Rh3Tl4 (R-3m)

Rh3Tl4 was built from Rh3In4 (R-3m) by replacing In by Tl.

We optimised the atoms and lattice with plane-wave r2SCAN in VASP, keeping the symmetry. We then ran the hybrid HSE06 (our DFT code) on the result. For comparison we relaxed it with PBEsol (VASP) and the machine-learned potential PET-OMat-S.

Computing times, on virtual CPUs of a shared Intel Xeon server
Method | k-points | One run
r2SCAN (VASP) | 9×9×9 | not given
PBEsol (VASP) | 9×9×9 | not given
SCAN (GPAW) | 9×9×9 | not given
mBEEF (VASP) | 9×9×9 | not given
HSE06 (our DFT code) | 7×7×7 | 60 s on 8 CPUs
HSEsol (our DFT code) | 7×7×7 | 64 s on 8 CPUs
PET-OMat-S | n/a | under 1 s on 1 CPU
One run is the wall time to compute the 7-atom cell from scratch, at fixed geometry with those k-points, plus any analysis of its bands, orbitals and charges, which differs between methods.

Optical values are for the mean permittivity over polarisations, from direct transitions, broadened by 0.1 eV or more, and lack excitons, local fields and phonons. They have a k-mesh of their own (14×14×14), which can leave them a few per cent off. Free electrons have Gaussian fillings of 0.2 eV here, and an assumed damping of 0.1 eV. In tests on known metals, the reflectance of orange or red light was typically 5 points off, but up to 30 in coloured ones such as copper and gold. In tests on known crystals, the index and extinction at 193 nm were typically 0.1 off, and at times 0.6. HSE06 tends to make a metal's bands too wide and its moments too large, so a GGA is often nearer to measurement. The density of states is a broadened average over interpolated bands, and can be 20% or more from the value at the Fermi level itself.

Property | Method and value
Formation energy (eV/atom) | r2SCAN gives 0.067, PBEsol gives 0.085, PET-OMat-S gives 0.112
Volume per atom (Å³) | r2SCAN gives 19.94, PBEsol gives 19.40, PET-OMat-S gives 20.54
Reflectance at 589 nm (%) | r2SCAN gives 50.3, PBEsol gives 50.6
Refractive index at 589 nm | r2SCAN gives 2.96, PBEsol gives 2.90
Extinction coefficient at 193 nm | r2SCAN gives 1.99, PBEsol gives 1.97
Bulk modulus (GPa) | PET-OMat-S gives 87
Density of states at E_F (states/eV per atom) | r2SCAN gives 0.67, HSE06 gives 0.57, PBEsol gives 0.70

It has no band gap in r2SCAN, and the states at the Fermi level are mainly Rh d. It has none in HSE06 or HSEsol either.

At 0 K, PET-OMat-S finds no imaginary vibration in a supercell of 56 atoms. In r2SCAN it is unstable against its elements.

Trigonal, R-3m (No. 166, hexagonal axes), with a = 4.658 Å, c = 22.282 Å
Rh 3a (0, 0, 0), 6c (0, 0, 0.2553)
Tl 6c (0, 0, 0.1296), 6c (0, 0, 0.3803)